Relaxed structures: CsCdCl3

In CsCdCl3, a fraction x of the Cd atoms was replaced by Hg. Every composition used one cell of 10 atoms with 2 of these sites, and the atoms and the lattice relaxed.

Cs2CdHgCl6 (Fm-3m), unstable to distortion according to a learned potential, relaxed in PBE (VASP):
{"group": "Fm-3m", "cell": {"a": 10.731}, "sites": [["Cd", "4a", 0, 0, 0], ["Cl", "24e", 0, 0, 0.2478], ["Cs", "8c", 0.25, 0.25, 0.25], ["Hg", "4b", 0, 0, 0.5]]}

CsHgCl3 (Pm-3m), relaxed in PBE (VASP):
{"group": "Pm-3m", "cell": {"a": 5.402}, "sites": [["Cl", "3c", 0, 0.5, 0.5], ["Cs", "1a", 0, 0, 0], ["Hg", "1b", 0.5, 0.5, 0.5]]}
